Relaxed structures: InGa3Sb4

In InGa3Sb4, one In atom in 4 was replaced by Ge or Cd. All runs used one cell of 32 atoms, in which the atoms and the lattice relaxed.

Ge substituting for In in InGa3Sb4 (P-43m), 1 in 4, relaxed in r2SCAN (VASP):
{"group": "I-43m", "cell": {"a": 12.471}, "sites": [["Ga", "24g", 0.0022, 0.2487, 0.7513], ["Ge", "2a", 0, 0, 0], ["In", "6b", 0, 0, 0.5], ["Sb", "8c", 0.1253, 0.1253, 0.1253], ["Sb", "24g", 0.1282, 0.3696, 0.3696]]}

Ge substituting for In in InGa3Sb4 (P-43m), 1 in 4, relaxed in PBEsol (VASP):
{"group": "I-43m", "cell": {"a": 12.421}, "sites": [["Ga", "24g", 0.0023, 0.2485, 0.7515], ["Ge", "2a", 0, 0, 0], ["In", "6b", 0, 0, 0.5], ["Sb", "8c", 0.1253, 0.1253, 0.1253], ["Sb", "24g", 0.128, 0.3695, 0.3695]]}

Cd substituting for In in InGa3Sb4 (P-43m), 1 in 4, relaxed in r2SCAN (VASP):
{"group": "I-43m", "cell": {"a": 12.469}, "sites": [["Cd", "2a", 0, 0, 0], ["Ga", "24g", 0.0021, 0.2495, 0.2495], ["In", "6b", 0, 0, 0.5], ["Sb", "8c", 0.1275, 0.1275, 0.1275], ["Sb", "24g", 0.1287, 0.1287, 0.63]]}

Cd substituting for In in InGa3Sb4 (P-43m), 1 in 4, relaxed in PBEsol (VASP):
{"group": "I-43m", "cell": {"a": 12.419}, "sites": [["Cd", "2a", 0, 0, 0], ["Ga", "24g", 0.0019, 0.2494, 0.2494], ["In", "6b", 0, 0, 0.5], ["Sb", "8c", 0.1272, 0.1272, 0.1272], ["Sb", "24g", 0.1288, 0.1288, 0.63]]}
